Relaxed structures: Ba2SrTi3O9

In Ba2SrTi3O9, every Sr atom was replaced by Ca or Pb. Each began in the structure of Ba2SrTi3O9, and the atoms and the lattice relaxed within its symmetry.

Ba2SrTi3O9 (P-3m1), unstable to distortion according to a learned potential, relaxed in PBEsol:
{"group": "P-3m1", "cell": {"a": 5.58, "c": 6.828}, "sites": [["Ba", "2d", "1/3", "2/3", 0.6667], ["O", "3e", 0, 0.5, 0], ["O", "6i", 0.1653, 0.3306, 0.3301], ["Sr", "1a", 0, 0, 0], ["Ti", "1b", 0, 0, 0.5], ["Ti", "2d", "1/3", "2/3", 0.1651]]}

Ba2SrTi3O9 (P-3m1), unstable to distortion according to a learned potential, relaxed in r2SCAN+rVV10:
{"group": "P-3m1", "cell": {"a": 5.595, "c": 6.845}, "sites": [["Ba", "2d", "1/3", "2/3", 0.6665], ["O", "3e", 0, 0.5, 0], ["O", "6i", 0.1652, 0.3304, 0.3298], ["Sr", "1a", 0, 0, 0], ["Ti", "1b", 0, 0, 0.5], ["Ti", "2d", "1/3", "2/3", 0.1649]]}

Ba2CaTi3O9 (P-3m1), unstable to distortion according to a learned potential, relaxed in PBEsol:
{"group": "P-3m1", "cell": {"a": 5.562, "c": 6.793}, "sites": [["Ba", "2d", "1/3", "2/3", 0.6671], ["Ca", "1a", 0, 0, 0], ["O", "3e", 0, 0.5, 0], ["O", "6i", 0.1645, 0.329, 0.3281], ["Ti", "1b", 0, 0, 0.5], ["Ti", "2d", "1/3", "2/3", 0.1641]]}

Ba2CaTi3O9 (P-3m1), unstable to distortion according to a learned potential, relaxed in r2SCAN+rVV10:
{"group": "P-3m1", "cell": {"a": 5.575, "c": 6.808}, "sites": [["Ba", "2d", "1/3", "2/3", 0.6667], ["Ca", "1a", 0, 0, 0], ["O", "3e", 0, 0.5, 0], ["O", "6i", 0.1643, 0.3286, 0.3276], ["Ti", "1b", 0, 0, 0.5], ["Ti", "2d", "1/3", "2/3", 0.1637]]}

Ba2PbTi3O9 (P-3m1), unstable to distortion according to a learned potential, relaxed in PBEsol:
{"group": "P-3m1", "cell": {"a": 5.591, "c": 6.846}, "sites": [["Ba", "2d", "1/3", "2/3", 0.6684], ["O", "3e", 0, 0.5, 0], ["O", "6i", 0.1664, 0.3327, 0.3324], ["Pb", "1a", 0, 0, 0], ["Ti", "1b", 0, 0, 0.5], ["Ti", "2d", "1/3", "2/3", 0.166]]}

Ba2PbTi3O9 (P-3m1), unstable to distortion according to a learned potential, relaxed in r2SCAN+rVV10:
{"group": "P-3m1", "cell": {"a": 5.605, "c": 6.862}, "sites": [["Ba", "2d", "1/3", "2/3", 0.6681], ["O", "3e", 0, 0.5, 0], ["O", "6i", 0.1662, 0.3323, 0.3319], ["Pb", "1a", 0, 0, 0], ["Ti", "1b", 0, 0, 0.5], ["Ti", "2d", "1/3", "2/3", 0.1657]]}

Ba2CaTi3O9 (P-3m1), held on the lattice of Ba2SrTi3O9, relaxed in r2SCAN:
{"group": "P-3m1", "cell": {"a": 5.61, "c": 6.865}, "sites": [["Ba", "2d", "1/3", "2/3", 0.6671], ["Ca", "1a", 0, 0, 0], ["O", "3e", 0, 0.5, 0], ["O", "6i", 0.1644, 0.3288, 0.3278], ["Ti", "1b", 0, 0, 0.5], ["Ti", "2d", "1/3", "2/3", 0.1638]]}

Ba2CaTi3O9 (P-3m1), held on the lattice of Ba2SrTi3O9, relaxed in PBEsol:
{"group": "P-3m1", "cell": {"a": 5.58, "c": 6.828}, "sites": [["Ba", "2d", "1/3", "2/3", 0.6673], ["Ca", "1a", 0, 0, 0], ["O", "3e", 0, 0.5, 0], ["O", "6i", 0.1646, 0.3291, 0.3282], ["Ti", "1b", 0, 0, 0.5], ["Ti", "2d", "1/3", "2/3", 0.1641]]}

Ba2CaTi3O9 (P-3m1), held on the lattice of Ba2SrTi3O9, relaxed in r2SCAN+rVV10:
{"group": "P-3m1", "cell": {"a": 5.595, "c": 6.845}, "sites": [["Ba", "2d", "1/3", "2/3", 0.6669], ["Ca", "1a", 0, 0, 0], ["O", "3e", 0, 0.5, 0], ["O", "6i", 0.1644, 0.3287, 0.3278], ["Ti", "1b", 0, 0, 0.5], ["Ti", "2d", "1/3", "2/3", 0.1638]]}
